V5Mn5Si6 (P31m)

This crystal was built from Nb5Mn5Si6 (P31m; itself made from Mn5Si3 by substitution) by replacing Nb by V.

Method
We optimised the atoms and lattice with plane-wave PBE, keeping the symmetry. For comparison we relaxed it with the machine-learned potential MACE-MPA-0.

Computing times, on virtual CPUs of a shared Intel Xeon (Granite Rapids) server
Method | k-points | One run
PBE | 5×5×6 | 2.2 min on 4 CPUs
r2SCAN | 5×5×6 | 6.8 min on 2 CPUs
MACE-MPA-0 | n/a | under 1 s on 1 CPU
One run is the wall time to compute the 16-atom cell from scratch, at fixed geometry with those k-points, plus any analysis of its bands, orbitals and charges, which differs between methods.

The density of states is a broadened average over interpolated bands, and can be 20% or more from the value at the Fermi level itself. The formation energy's elemental references include antiferromagnetic fcc Mn. Bulk V5Mn5Si6 was computed with parallel spins. At its relaxed geometry under PBE, one antiparallel start ends about 15 meV per magnetic atom lower, so the moment, gap and stability given are not the ground state's.

Structure
data_V5Mn5Si6
_symmetry_space_group_name_H-M 'P31m'
_symmetry_Int_Tables_number 157
_cell_length_a 6.966
_cell_length_b 6.966
_cell_length_c 4.757
_cell_angle_alpha 90
_cell_angle_beta 90
_cell_angle_gamma 120
loop_
_atom_site_label
_atom_site_fract_x
_atom_site_fract_y
_atom_site_fract_z
Si1 0 0.4017 0.7705
Si2 0 0.612 0.2333
Mn1 0 0.2528 0.2637
Mn2 0.3333 0.6667 0.0032
V1 0 0.7702 0.7332
V2 0.3333 0.6667 0.4959

Stability
At 0 K, MACE-MPA-0 finds no imaginary vibration in a supercell of 32 atoms.

Properties
Formation energy (eV/atom): PBE gives −0.444, MACE-MPA-0 gives −0.481
Spin moment per atom (μB): PBE gives 0.43
Volume per atom (Å³): PBE gives 12.49, MACE-MPA-0 gives 12.45
Bulk modulus (GPa): MACE-MPA-0 gives 157
Density of states within 0.4 eV of E_F (states/eV per atom): PBE gives 0.97

It has no band gap in PBE, and the states at the Fermi level are mainly V d and Mn d.